Relaxed structures: PtIn2

Biaxial strain was applied to PtIn2 in the (111) plane. Positive strain is tensile. The atoms and the rest of the lattice relaxed, so that the only stress is the imposed one.

PtIn2 (Fm-3m), relaxed in BLYP (Quantum ESPRESSO):
{"group": "Fm-3m", "cell": {"a": 6.618}, "sites": [["In", "8c", 0.25, 0.25, 0.25], ["Pt", "4a", 0, 0, 0]]}

PtIn2 (Fm-3m), relaxed in r2SCAN-L (VASP):
{"group": "Fm-3m", "cell": {"a": 6.449}, "sites": [["In", "8c", 0.25, 0.25, 0.25], ["Pt", "4a", 0, 0, 0]]}

PtIn2 (Fm-3m), -2.4% biaxial strain in the (111) plane, relaxed in r2SCAN (our DFT code):
{"group": "R-3m", "cell": {"a": 4.421, "c": 11.416}, "sites": [["In", "6c", 0, 0, 0.2456], ["Pt", "3a", 0, 0, 0]]}

PtIn2 (Fm-3m), -2.4% biaxial strain in the (111) plane, relaxed in PBEsol (our DFT code):
{"group": "R-3m", "cell": {"a": 4.399, "c": 11.362}, "sites": [["In", "6c", 0, 0, 0.2455], ["Pt", "3a", 0, 0, 0]]}

PtIn2 (Fm-3m), -2.4% biaxial strain in the (111) plane, relaxed in BLYP (Quantum ESPRESSO):
{"group": "R-3m", "cell": {"a": 4.568, "c": 11.783}, "sites": [["In", "6c", 0, 0, 0.2464], ["Pt", "3a", 0, 0, 0]]}

PtIn2 (Fm-3m), -2.4% biaxial strain in the (111) plane, relaxed in r2SCAN-L (VASP):
{"group": "R-3m", "cell": {"a": 4.451, "c": 11.496}, "sites": [["In", "6c", 0, 0, 0.2457], ["Pt", "3a", 0, 0, 0]]}

PtIn2 (Fm-3m), -2.4% biaxial strain in the (111) plane, relaxed in LAK (VASP):
{"group": "R-3m", "cell": {"a": 4.509, "c": 11.605}, "sites": [["In", "6c", 0, 0, 0.2452], ["Pt", "3a", 0, 0, 0]]}

PtIn2 (Fm-3m), -2.4% biaxial strain in the (111) plane, relaxed in HSE06 (our DFT code):
{"group": "R-3m", "cell": {"a": 4.42, "c": 11.404}, "sites": [["In", "6c", 0, 0, 0.246], ["Pt", "3a", 0, 0, 0]]}

PtIn2 (Fm-3m), -2.4% biaxial strain in the (111) plane, relaxed in LDA (SIESTA):
{"group": "R-3m", "cell": {"a": 4.367, "c": 11.28}, "sites": [["In", "6c", 0, 0, 0.2453], ["Pt", "3a", 0, 0, 0]]}

PtIn2 (Fm-3m), -1.2% biaxial strain in the (111) plane, relaxed in r2SCAN (our DFT code):
{"group": "R-3m", "cell": {"a": 4.475, "c": 11.247}, "sites": [["In", "6c", 0, 0, 0.2478], ["Pt", "3a", 0, 0, 0]]}

PtIn2 (Fm-3m), -1.2% biaxial strain in the (111) plane, relaxed in PBEsol (our DFT code):
{"group": "R-3m", "cell": {"a": 4.453, "c": 11.192}, "sites": [["In", "6c", 0, 0, 0.2477], ["Pt", "3a", 0, 0, 0]]}

PtIn2 (Fm-3m), -1.2% biaxial strain in the (111) plane, relaxed in BLYP (Quantum ESPRESSO):
{"group": "R-3m", "cell": {"a": 4.624, "c": 11.615}, "sites": [["In", "6c", 0, 0, 0.2482], ["Pt", "3a", 0, 0, 0]]}

PtIn2 (Fm-3m), -1.2% biaxial strain in the (111) plane, relaxed in r2SCAN-L (VASP):
{"group": "R-3m", "cell": {"a": 4.506, "c": 11.335}, "sites": [["In", "6c", 0, 0, 0.2475], ["Pt", "3a", 0, 0, 0]]}

PtIn2 (Fm-3m), -1.2% biaxial strain in the (111) plane, relaxed in LAK (VASP):
{"group": "R-3m", "cell": {"a": 4.564, "c": 11.447}, "sites": [["In", "6c", 0, 0, 0.2472], ["Pt", "3a", 0, 0, 0]]}

PtIn2 (Fm-3m), -1.2% biaxial strain in the (111) plane, relaxed in HSE06 (our DFT code):
{"group": "R-3m", "cell": {"a": 4.475, "c": 11.21}, "sites": [["In", "6c", 0, 0, 0.2484], ["Pt", "3a", 0, 0, 0]]}

PtIn2 (Fm-3m), -1.2% biaxial strain in the (111) plane, relaxed in LDA (SIESTA):
{"group": "R-3m", "cell": {"a": 4.421, "c": 11.12}, "sites": [["In", "6c", 0, 0, 0.2475], ["Pt", "3a", 0, 0, 0]]}

PtIn2 (Fm-3m), +1.2% biaxial strain in the (111) plane, relaxed in r2SCAN (our DFT code):
{"group": "R-3m", "cell": {"a": 4.584, "c": 10.938}, "sites": [["In", "6c", 0, 0, 0.2525], ["Pt", "3a", 0, 0, 0]]}

PtIn2 (Fm-3m), +1.2% biaxial strain in the (111) plane, relaxed in PBEsol (our DFT code):
{"group": "R-3m", "cell": {"a": 4.561, "c": 10.88}, "sites": [["In", "6c", 0, 0, 0.2526], ["Pt", "3a", 0, 0, 0]]}

PtIn2 (Fm-3m), +1.2% biaxial strain in the (111) plane, relaxed in BLYP (Quantum ESPRESSO):
{"group": "R-3m", "cell": {"a": 4.736, "c": 11.327}, "sites": [["In", "6c", 0, 0, 0.2518], ["Pt", "3a", 0, 0, 0]]}

PtIn2 (Fm-3m), +1.2% biaxial strain in the (111) plane, relaxed in r2SCAN-L (VASP):
{"group": "R-3m", "cell": {"a": 4.615, "c": 11.014}, "sites": [["In", "6c", 0, 0, 0.2526], ["Pt", "3a", 0, 0, 0]]}

PtIn2 (Fm-3m), +1.2% biaxial strain in the (111) plane, relaxed in LAK (VASP):
{"group": "R-3m", "cell": {"a": 4.675, "c": 11.153}, "sites": [["In", "6c", 0, 0, 0.2525], ["Pt", "3a", 0, 0, 0]]}

PtIn2 (Fm-3m), +1.2% biaxial strain in the (111) plane, relaxed in HSE06 (our DFT code):
{"group": "R-3m", "cell": {"a": 4.583, "c": 10.973}, "sites": [["In", "6c", 0, 0, 0.2517], ["Pt", "3a", 0, 0, 0]]}

PtIn2 (Fm-3m), +1.2% biaxial strain in the (111) plane, relaxed in LDA (SIESTA):
{"group": "R-3m", "cell": {"a": 4.528, "c": 10.801}, "sites": [["In", "6c", 0, 0, 0.2527], ["Pt", "3a", 0, 0, 0]]}

PtIn2 (Fm-3m), +2.4% biaxial strain in the (111) plane, relaxed in r2SCAN (our DFT code):
{"group": "R-3m", "cell": {"a": 4.638, "c": 10.812}, "sites": [["In", "6c", 0, 0, 0.2547], ["Pt", "3a", 0, 0, 0]]}

PtIn2 (Fm-3m), +2.4% biaxial strain in the (111) plane, relaxed in PBEsol (our DFT code):
{"group": "R-3m", "cell": {"a": 4.615, "c": 10.754}, "sites": [["In", "6c", 0, 0, 0.2548], ["Pt", "3a", 0, 0, 0]]}

PtIn2 (Fm-3m), +2.4% biaxial strain in the (111) plane, relaxed in BLYP (Quantum ESPRESSO):
{"group": "R-3m", "cell": {"a": 4.792, "c": 11.205}, "sites": [["In", "6c", 0, 0, 0.2535], ["Pt", "3a", 0, 0, 0]]}

PtIn2 (Fm-3m), +2.4% biaxial strain in the (111) plane, relaxed in r2SCAN-L (VASP):
{"group": "R-3m", "cell": {"a": 4.67, "c": 10.882}, "sites": [["In", "6c", 0, 0, 0.255], ["Pt", "3a", 0, 0, 0]]}

PtIn2 (Fm-3m), +2.4% biaxial strain in the (111) plane, relaxed in LAK (VASP):
{"group": "R-3m", "cell": {"a": 4.731, "c": 11.056}, "sites": [["In", "6c", 0, 0, 0.2535], ["Pt", "3a", 0, 0, 0]]}

PtIn2 (Fm-3m), +2.4% biaxial strain in the (111) plane, relaxed in HSE06 (our DFT code):
{"group": "R-3m", "cell": {"a": 4.638, "c": 10.838}, "sites": [["In", "6c", 0, 0, 0.2538], ["Pt", "3a", 0, 0, 0]]}

PtIn2 (Fm-3m), +2.4% biaxial strain in the (111) plane, relaxed in LDA (SIESTA):
{"group": "R-3m", "cell": {"a": 4.582, "c": 10.669}, "sites": [["In", "6c", 0, 0, 0.2551], ["Pt", "3a", 0, 0, 0]]}

PtIn2 (Fm-3m), +2.4% biaxial strain in the (111) plane, other dimensions held, relaxed in r2SCAN (our DFT code):
{"group": "R-3m", "cell": {"a": 4.638, "c": 11.096}, "sites": [["In", "6c", 0, 0, 0.2521], ["Pt", "3a", 0, 0, 0]]}

PtIn2 (Fm-3m), +2.4% biaxial strain in the (111) plane, other dimensions held, relaxed in PBEsol (our DFT code):
{"group": "R-3m", "cell": {"a": 4.615, "c": 11.04}, "sites": [["In", "6c", 0, 0, 0.2521], ["Pt", "3a", 0, 0, 0]]}

PtIn2 (Fm-3m), +2.4% biaxial strain in the (111) plane, other dimensions held, relaxed in BLYP (Quantum ESPRESSO):
{"group": "R-3m", "cell": {"a": 4.792, "c": 11.463}, "sites": [["In", "6c", 0, 0, 0.2515], ["Pt", "3a", 0, 0, 0]]}

PtIn2 (Fm-3m), +2.4% biaxial strain in the (111) plane, other dimensions held, relaxed in r2SCAN-L (VASP):
{"group": "R-3m", "cell": {"a": 4.67, "c": 11.17}, "sites": [["In", "6c", 0, 0, 0.2521], ["Pt", "3a", 0, 0, 0]]}

PtIn2 (Fm-3m), +2.4% biaxial strain in the (111) plane, other dimensions held, relaxed in LAK (VASP):
{"group": "R-3m", "cell": {"a": 4.731, "c": 11.316}, "sites": [["In", "6c", 0, 0, 0.2515], ["Pt", "3a", 0, 0, 0]]}

PtIn2 (Fm-3m), +2.4% biaxial strain in the (111) plane, other dimensions held, relaxed in HSE06 (our DFT code):
{"group": "R-3m", "cell": {"a": 4.638, "c": 11.094}, "sites": [["In", "6c", 0, 0, 0.2516], ["Pt", "3a", 0, 0, 0]]}

PtIn2 (Fm-3m), +2.4% biaxial strain in the (111) plane, other dimensions held, relaxed in LDA (SIESTA):
{"group": "R-3m", "cell": {"a": 4.582, "c": 10.961}, "sites": [["In", "6c", 0, 0, 0.2523], ["Pt", "3a", 0, 0, 0]]}
